Relaxed structures: Ba3LaO4

Films of Ba3LaO4 were cut with (010) or (110) faces. Each has the bulk's composition, and bare surfaces. Indices refer to the conventional cell of the ordered crystal (Pmn21). The in-plane lattice was held at the bulk's, and all atoms relaxed.

Ba3LaO4 (Pmn21), relaxed in PBEsol (Quantum ESPRESSO):
{"group": "Pmn2_1", "cell": {"a": 8.945, "b": 7.614, "c": 5.487}, "sites": [["Ba", "2a", 0, 0.8346, 0.0038], ["Ba", "4b", 0.2459, 0.6657, 0.5038], ["La", "2a", 0, 0.1751, 0.4904], ["O", "2a", 0, 0.1711, 0.0516], ["O", "2a", 0, 0.8694, 0.5035], ["O", "4b", 0.2311, 0.3125, 0.5023]]}

The (010) surface of Ba3LaO4 (Pmn21), 7.6 Å film, relaxed in r2SCAN (VASP):
16
Lattice="5.4713 0 0 0 9.0672 0 0 0 18.0394" pbc="T T F"
Ba 2.671 2.306 6.355
Ba 2.671 6.761 6.355
O 0.197 2.488 7
O 0.197 6.579 7
O 2.731 0 7.737
Ba 5.425 0 7.668
O 2.958 4.534 7.678
La 5.372 4.534 7.907
La 2.636 0 10.133
O 5.467 4.534 10.303
O 0.222 0 10.361
Ba 2.689 4.534 10.371
O 2.933 2.045 11.04
O 2.933 7.022 11.04
Ba 5.407 2.228 11.684
Ba 5.407 6.84 11.684

The (010) surface of Ba3LaO4 (Pmn21), 7.6 Å film, relaxed in PBEsol (Quantum ESPRESSO):
16
Lattice="5.4872 0 0 0 8.9473 0 0 0 18.0394" pbc="T T F"
Ba 2.664 2.264 6.364
Ba 2.664 6.683 6.364
O 0.218 2.45 6.983
O 0.218 6.498 6.983
O 2.73 0 7.749
Ba 5.422 0 7.709
O 3.003 4.474 7.672
La 5.367 4.474 7.902
La 2.623 0 10.137
Ba 2.679 4.474 10.331
O 5.474 4.474 10.291
O 0.259 0 10.367
O 2.961 2.024 11.056
O 2.961 6.923 11.056
Ba 5.408 2.21 11.676
Ba 5.408 6.737 11.676

The (110) surface of Ba3LaO4 (Pmn21), 11.5 Å film, relaxed in r2SCAN (VASP):
32
Lattice="11.8914 0 0 0 5.4713 0 0 0 23.5602" pbc="T T F"
Ba 4.116 0.017 6.38
Ba 1.514 2.757 6.864
O 4.039 2.819 6.894
O 1.839 0.083 7.403
Ba 8.343 5.458 7.769
O 5.761 0.178 8.332
O 7.945 2.868 8.358
La 5.705 2.691 8.474
O 0.716 2.958 9.275
La 0.686 5.425 9.336
O 10.19 0.022 9.616
Ba 10.009 2.746 9.849
O 4.869 2.729 10.681
Ba 4.839 5.469 10.827
O 2.22 0.007 11.103
Ba 2.269 2.744 11.349
Ba 9.18 0.009 12.211
O 9.229 2.742 12.457
Ba 6.611 2.734 12.733
O 6.581 5.465 12.879
Ba 1.44 0.01 13.711
O 1.259 2.758 13.944
La 10.764 2.689 14.225
O 10.733 0.223 14.285
La 5.744 5.426 15.086
O 3.504 0.132 15.203
O 5.688 2.913 15.228
Ba 3.106 2.722 15.791
O 9.611 2.819 16.157
Ba 9.935 0.022 16.696
O 7.411 0.083 16.666
Ba 7.333 2.753 17.18

The (110) surface of Ba3LaO4 (Pmn21), 11.5 Å film, relaxed in PBEsol (Quantum ESPRESSO):
32
Lattice="11.748 0 0 0 5.4872 0 0 0 23.5602" pbc="T T F"
Ba 4.049 0.003 6.421
Ba 1.477 2.756 6.906
O 3.978 2.854 6.91
O 1.775 0.1 7.408
Ba 8.24 5.459 7.809
O 5.689 0.231 8.341
O 7.866 2.902 8.317
La 5.637 2.675 8.49
O 0.694 3.008 9.293
La 0.67 5.421 9.368
O 10.056 0.015 9.639
Ba 9.87 2.745 9.876
O 4.81 2.715 10.678
Ba 4.801 5.473 10.835
O 2.2 5.473 11.115
Ba 2.249 2.742 11.352
Ba 9.062 5.485 12.209
O 9.111 2.73 12.445
Ba 6.511 2.729 12.725
O 6.502 5.459 12.883
Ba 1.442 0.001 13.684
O 1.255 2.758 13.921
La 10.641 2.678 14.192
O 10.617 0.265 14.268
La 5.674 5.419 15.07
O 3.445 0.158 15.243
O 5.623 2.974 15.219
Ba 3.071 2.715 15.752
O 9.536 2.843 16.153
Ba 9.834 0.013 16.654
O 7.334 0.11 16.65
Ba 7.262 2.747 17.139
